Relaxed structures: SnGe7

One point defect at a time was put into SnGe7: Ge vacancy (site 1 of 5); Ge vacancy (site 5 of 5); Ge interstitial. The perfect cell has 32 atoms. Its lattice was held, and the atoms relaxed.

SnGe7 (C2/m), relaxed in r2SCAN:
{"group": "C2/m", "cell": {"a": 14.198, "b": 8.196, "c": 7.089, "beta": 109.49}, "sites": [["Ge", "4i", 0.0922, 0.5, 0.0467], ["Ge", "4i", 0.0925, 0, 0.065], ["Ge", "4i", 0.1488, 0, 0.4324], ["Ge", "8j", 0.0914, 0.2393, 0.5664], ["Ge", "8j", 0.1559, 0.2461, 0.9373], ["Sn", "4i", 0.1569, 0.5, 0.4381]]}

SnGe7 (C2/m), relaxed in PBEsol:
{"group": "C2/m", "cell": {"a": 14.188, "b": 8.192, "c": 7.083, "beta": 109.5}, "sites": [["Ge", "4i", 0.0922, 0.5, 0.0463], ["Ge", "4i", 0.0925, 0, 0.0648], ["Ge", "4i", 0.1489, 0, 0.4323], ["Ge", "8j", 0.0915, 0.2394, 0.5666], ["Ge", "8j", 0.156, 0.246, 0.9376], ["Sn", "4i", 0.1569, 0.5, 0.4379]]}

A neutral Ge vacancy (site 1 of 5) in SnGe7 (C2/m), 32-atom cell, relaxed in r2SCAN:
31
Lattice="0 -8.196 0 -4.7331 -4.098 -6.683 9.4644 -4.098 -6.6818" pbc="T T T"
Ge 2.312 -14.439 -10.471
Ge 2.391 -10.169 -10.493
Ge 5.856 -8.2 -10.481
Sn 5.975 -12.275 -10.428
Sn 1.029 -12.254 -9.653
Ge 4.673 -10.158 -9.56
Ge 1.147 -8.252 -9.614
Ge 4.673 -6.228 -9.583
Ge -2.283 -10.17 -7.219
Ge 1.221 -8.192 -7.153
Ge 8.337 -12.276 -7.129
Ge 4.718 -6.18 -7.095
Ge -2.378 -6.077 -7.11
Ge 1.16 -12.284 -7.024
Ge 4.705 -10.248 -7.034
Ge 8.281 -8.197 -7.008
Ge -3.512 -8.168 -6.385
Ge 7.102 -10.275 -6.263
Ge 0.024 -6.174 -6.276
Ge 7.115 -6.108 -6.297
Ge 3.519 -4.151 -6.254
Ge -3.515 -4.008 -6.303
Ge 0.034 -10.192 -6.243
Ge 3.52 -8.191 -6.216
Ge 3.197 -7.984 -3.756
Ge 0.454 -6.257 -3.805
Ge 0.046 -10.175 -3.738
Sn 3.261 -4.455 -3.55
Sn -1.09 -4.205 -2.96
Ge -0.968 -8.119 -2.912
Ge 2.369 -1.978 -2.926

A neutral Ge vacancy (site 1 of 5) in SnGe7 (C2/m), 32-atom cell, relaxed in PBEsol:
31
Lattice="0 -8.1923 0 -4.7294 -4.0962 -6.6766 9.4585 -4.0962 -6.6764" pbc="T T T"
Ge 2.302 -14.429 -10.461
Ge 2.386 -10.163 -10.484
Ge 5.864 -8.193 -10.487
Sn 5.979 -12.269 -10.433
Sn 1 -12.244 -9.643
Ge 1.126 -8.247 -9.604
Ge 4.663 -6.223 -9.572
Ge 4.669 -10.151 -9.542
Ge -2.276 -10.182 -7.326
Ge 8.334 -12.274 -7.124
Ge 1.223 -8.188 -7.139
Ge 4.712 -6.173 -7.081
Ge -2.376 -6.083 -7.111
Ge 1.16 -12.279 -7.009
Ge 4.696 -10.231 -7.012
Ge 8.283 -8.195 -7.006
Ge -3.495 -8.191 -6.399
Ge 7.099 -10.27 -6.262
Ge 7.109 -6.108 -6.297
Ge -3.503 -4 -6.315
Ge 0.013 -10.189 -6.245
Ge 3.514 -8.173 -6.171
Ge 0.019 -6.175 -6.247
Ge 3.519 -4.142 -6.233
Ge 0.538 -6.269 -3.774
Ge 0.061 -10.176 -3.737
Ge 3.13 -7.879 -3.698
Sn 3.224 -4.515 -3.521
Sn -1.074 -4.226 -2.966
Ge -0.961 -8.11 -2.912
Ge 2.406 -1.975 -2.942

A neutral Ge interstitial in SnGe7 (C2/m), 32-atom cell, relaxed in r2SCAN:
33
Lattice="0 -8.196 0 -4.7331 -4.098 -6.683 9.4644 -4.098 -6.6818" pbc="T T T"
Ge 2.404 -14.485 -10.473
Ge 2.404 -10.225 -10.473
Ge 5.792 -8.257 -10.474
Sn 5.888 -12.355 -10.43
Sn 1.195 -12.355 -9.547
Ge 4.669 -10.21 -9.549
Ge 1.228 -8.257 -9.515
Ge 4.669 -6.305 -9.549
Ge 1.577 -9.679 -7.298
Ge 1.577 -6.835 -7.298
Ge -2.558 -10.301 -7.113
Ge 4.808 -10.269 -7.076
Ge -2.558 -6.213 -7.113
Ge 4.808 -6.245 -7.076
Ge 8.259 -12.355 -7.029
Ge 8.159 -8.257 -7.006
Ge 1.274 -12.355 -6.899
Ge -3.733 -8.257 -6.375
Ge 3.684 -4.159 -6.419
Ge 7.108 -10.335 -6.237
Ge 3.576 -8.257 -6.184
Ge 7.108 -6.179 -6.237
Ge -3.628 -4.159 -6.234
Ge -0.502 -9.488 -6.032
Ge -0.502 -7.026 -6.032
Sn 3.52 -4.159 -3.78
Ge -0.05 -10.174 -3.72
Ge 3.452 -8.257 -3.72
Ge -0.05 -6.34 -3.72
Ge 2.262 -6.289 -2.907
Sn -1.232 -4.159 -2.94
Ge 2.262 -2.029 -2.907
Ge -1.167 -8.257 -2.74

A neutral Ge interstitial in SnGe7 (C2/m), 32-atom cell, relaxed in PBEsol:
33
Lattice="0 -8.1923 0 -4.7294 -4.0962 -6.6766 9.4585 -4.0962 -6.6764" pbc="T T T"
Ge 2.386 -14.455 -10.462
Ge 2.386 -10.244 -10.462
Sn 5.883 -12.35 -10.41
Ge 5.775 -8.253 -10.449
Ge 1.222 -8.253 -9.556
Sn 1.156 -12.35 -9.456
Ge 4.648 -10.212 -9.527
Ge 4.648 -6.295 -9.527
Ge 1.711 -9.714 -7.401
Ge 1.711 -6.793 -7.401
Ge -2.524 -10.296 -7.087
Ge 4.767 -10.284 -7.055
Ge -2.524 -6.211 -7.087
Ge 4.767 -6.223 -7.055
Ge 8.269 -12.35 -7.015
Ge 8.159 -8.253 -7.016
Ge 1.062 -4.157 -6.758
Ge -3.709 -8.253 -6.357
Ge 3.558 -4.157 -6.392
Ge 7.092 -10.328 -6.24
Ge 3.588 -8.253 -6.156
Ge 7.092 -6.179 -6.24
Ge -3.605 -4.157 -6.211
Ge -0.401 -9.506 -6.087
Ge -0.401 -7 -6.087
Sn 3.494 -4.157 -3.757
Ge -0.044 -10.169 -3.744
Ge 3.437 -8.253 -3.701
Ge -0.044 -6.338 -3.744
Sn -1.23 -4.157 -2.954
Ge 2.248 -6.287 -2.883
Ge 2.248 -2.027 -2.883
Ge -1.161 -8.253 -2.747
